Relaxed structures: HfSi3C4

In HfSi3C4, every Hf atom was replaced by Ti, Zr, Nb or Ta. Each began in the structure of HfSi3C4, and the atoms and the lattice relaxed within its symmetry.

TiSi3C4 (P3m1), held on the lattice of HfSi3C4, relaxed in PBEsol:
{"group": "P3m1", "cell": {"a": 3.186, "c": 10.576}, "sites": [["C", "1a", 0, 0, 0.5033], ["C", "1a", 0, 0, 0.988], ["C", "1b", "1/3", "2/3", 0.2636], ["C", "1c", "2/3", "1/3", 0.7453], ["Si", "1a", 0, 0, 0.6876], ["Si", "1b", "1/3", "2/3", 0.4437], ["Si", "1c", "2/3", "1/3", 0.9311], ["Ti", "1a", 0, 0, 0.1893]]}
